Relaxed structures: Mn5Al8

In Mn5Al8, one Al atom in 16 (next to 9 Al and 3 Mn) was replaced by Ge or Cd. All runs used one cell of 26 atoms, in which the atoms and the lattice relaxed.

Mn5Al8 (R3m), spin-polarized, relaxed in PBEsol:
{"group": "R3m", "cell": {"a": 12.47, "c": 7.608}, "sites": [["Al", "3a", 0, 0, 0.4615], ["Al", "9b", 0.0727, 0.1455, 0.744], ["Al", "9b", 0.0944, 0.5472, 0.0563], ["Al", "9b", 0.2148, 0.4296, 0.1979], ["Al", "18c", 0.0541, 0.3401, 0.8176], ["Mn", "3a", 0, 0, 0.0009], ["Mn", "9b", 0.1074, 0.5537, 0.7168], ["Mn", "9b", 0.1401, 0.07, 0.2188], ["Mn", "9b", 0.2183, 0.4366, 0.5649]]}

Ge substituting for Al (next to 9 Al and 3 Mn) in Mn5Al8 (R3m), 1 in 16, spin-polarized, relaxed in PBEsol:
{"group": "R3m", "cell": {"a": 12.51, "c": 7.588}, "sites": [["Al", "9b", 0.0729, 0.1457, 0.7444], ["Al", "9b", 0.0928, 0.5464, 0.056], ["Al", "9b", 0.2144, 0.4289, 0.1986], ["Al", "18c", 0.0552, 0.3407, 0.8172], ["Ge", "3a", 0, 0, 0.4628], ["Mn", "3a", 0, 0, 0.9998], ["Mn", "9b", 0.1073, 0.5537, 0.7172], ["Mn", "9b", 0.1395, 0.0697, 0.2211], ["Mn", "9b", 0.2187, 0.4374, 0.5623]]}

Cd substituting for Al (next to 9 Al and 3 Mn) in Mn5Al8 (R3m), 1 in 16, spin-polarized, relaxed in PBEsol (doubtful):
{"group": "R3m", "cell": {"a": 12.638, "c": 7.685}, "sites": [["Al", "9b", 0.0948, 0.5474, 0.1249], ["Al", "9b", 0.1432, 0.0716, 0.2461], ["Al", "9b", 0.2134, 0.4268, 0.2772], ["Al", "18c", 0.0015, 0.3815, 0.5229], ["Cd", "3a", 0, 0, 0.534], ["Mn", "3a", 0, 0, 0.991], ["Mn", "9b", 0.0778, 0.1557, 0.7926], ["Mn", "9b", 0.1017, 0.5509, 0.7678], ["Mn", "9b", 0.2181, 0.4362, 0.6159]]}
